Orthorhombic Mg2ZrO4 from first principles

This crystal was built from Mg2TiO4 (Pbam) by replacing Ti by Zr.

How was it computed?
PBEsol: plane-wave DFT (our DFT code), gave the structure
HSE06: hybrid DFT (our DFT code), at the PBEsol geometry
PET-MAD-S 1.6: machine-learned potential, relaxed for itself

Computing times, on virtual CPUs of a shared AMD EPYC server
Method | k-points | One run
PBEsol (our DFT code) | 5×3×9 | 28 s on 1 CPU
r2SCAN (our DFT code) | 5×3×9 | 38 s on 1 CPU
r2SCAN-L (VASP) | 5×3×9 | not given
HSE06 (our DFT code) | 3×2×5 | 44 s on 1 CPU
SCAN0 (VASP) | 3×2×5 | not given
HSE06+BSE (VASP) | 5×3×9 | not given
PET-MAD-S 1.6 | n/a | under 1 s on 1 CPU
One run is the wall time to compute the 14-atom cell from scratch, at fixed geometry with those k-points, plus any analysis of its bands, orbitals and charges, which differs between methods. The time of a method with +BSE in its name includes its semilocal bands and screening, but not the run whose gap it borrows.

For the thermal conductivity, force constants were fitted to randomly displaced supercells, with k-meshes of their own, for the phonons' Boltzmann equation with three-phonon, four-phonon and isotope scattering. The crystal is perfect, ordered and at its 0 K volume, and conduction and scattering by electrons are left out. With PBEsol, half of about 90 measured crystals came within a fifth and nine in ten within a factor of 1.7, not counting the softest and most anharmonic, for which no value is given. Heat that tunnels between modes is added, by Wigner's formula. Where vibrations are sensitive to thermal motion, as here, PBEsol has typically come out a sixth too low.

Where are the atoms?
data_Mg2ZrO4
_symmetry_space_group_name_H-M 'Pbam'
_symmetry_Int_Tables_number 55
_cell_length_a 5.161
_cell_length_b 9.958
_cell_length_c 3.109
_cell_angle_alpha 90
_cell_angle_beta 90
_cell_angle_gamma 90
loop_
_atom_site_label
_atom_site_fract_x
_atom_site_fract_y
_atom_site_fract_z
O1 0.2079 0.0888 0
O2 0.272 0.3247 0.5
Mg1 0.0147 0.287 0
Zr1 0 0 0.5

What is known of its stability?
At 0 K, PBEsol finds no imaginary vibration at the zone centre.

What does the calculation predict?
Property | Method and value
Band gap (eV) | PBEsol gives 3.81, HSE06 gives 5.54
Formation energy (eV/atom) | PBEsol gives −2.981
Volume per atom (Å³) | PBEsol gives 11.41, PET-MAD-S 1.6 gives 11.45
Mean lattice thermal conductivity at 300 K (W/(m K)) | PBEsol gives 4.84

In PBEsol the gap is direct; the valence edge is mainly O p; the conduction edge is mainly Zr d. Excitons were added by the Bethe-Salpeter equation (HSE06+BSE, in VASP), on PBEsol bands moved rigidly to the gap of HSE06. In tests, such excitons' binding energies lay up to 35% above those of published calculations. The ions are held still. In a polar crystal their screening weakens the real binding, at times severalfold if it is well under 1 eV. The equation's k-mesh and limited bands can put its refractive index 5% off, or 10% near the absorption edge. HSE06's gap is often 1 to 3 eV too narrow in a wide-gap crystal, and about 1 eV in a thin film, which puts the excitons too low by as much, and an index up to 15% too high. In HSE06+BSE, the lowest direct exciton's binding energy is 0.73 eV, the lowest bright exciton's energy is 4.90 eV and the mean refractive index at 589 nm is 1.97. The binding energy counts from the smallest direct gap, and that exciton is dark or weak.